Relaxed structures: Pb3Ti2SiO9

Hydrostatic pressure was applied to Pb3Ti2SiO9. The atoms and the lattice relaxed at each pressure.

Pb3Ti2SiO9 (P4/mmm), at 2.5 GPa, relaxed in PBEsol (VASP):
{"group": "P4/mmm", "cell": {"a": 3.865, "c": 11.378}, "sites": [["O", "1c", 0.5, 0.5, 0], ["O", "2e", 0, 0.5, 0.5], ["O", "2h", 0.5, 0.5, 0.3483], ["O", "4i", 0, 0.5, 0.1706], ["Pb", "1a", 0, 0, 0], ["Pb", "2g", 0, 0, 0.3427], ["Si", "1d", 0.5, 0.5, 0.5], ["Ti", "2h", 0.5, 0.5, 0.1719]]}

Pb3Ti2SiO9 (P4/mmm), at 5 GPa, relaxed in PBEsol (VASP):
{"group": "P4/mmm", "cell": {"a": 3.85, "c": 11.335}, "sites": [["O", "1c", 0.5, 0.5, 0], ["O", "2e", 0, 0.5, 0.5], ["O", "2h", 0.5, 0.5, 0.348], ["O", "4i", 0, 0.5, 0.1706], ["Pb", "1a", 0, 0, 0], ["Pb", "2g", 0, 0, 0.3424], ["Si", "1d", 0.5, 0.5, 0.5], ["Ti", "2h", 0.5, 0.5, 0.1719]]}

Pb3Ti2SiO9 (P4/mmm), at 7.5 GPa, relaxed in PBEsol (VASP):
{"group": "P4/mmm", "cell": {"a": 3.835, "c": 11.294}, "sites": [["O", "1c", 0.5, 0.5, 0], ["O", "2e", 0, 0.5, 0.5], ["O", "2h", 0.5, 0.5, 0.3479], ["O", "4i", 0, 0.5, 0.1706], ["Pb", "1a", 0, 0, 0], ["Pb", "2g", 0, 0, 0.3421], ["Si", "1d", 0.5, 0.5, 0.5], ["Ti", "2h", 0.5, 0.5, 0.172]]}

Pb3Ti2SiO9 (P4/mmm), at 10 GPa, relaxed in PBEsol (VASP):
{"group": "P4/mmm", "cell": {"a": 3.821, "c": 11.255}, "sites": [["O", "1c", 0.5, 0.5, 0], ["O", "2e", 0, 0.5, 0.5], ["O", "2h", 0.5, 0.5, 0.3477], ["O", "4i", 0, 0.5, 0.1705], ["Pb", "1a", 0, 0, 0], ["Pb", "2g", 0, 0, 0.3418], ["Si", "1d", 0.5, 0.5, 0.5], ["Ti", "2h", 0.5, 0.5, 0.172]]}
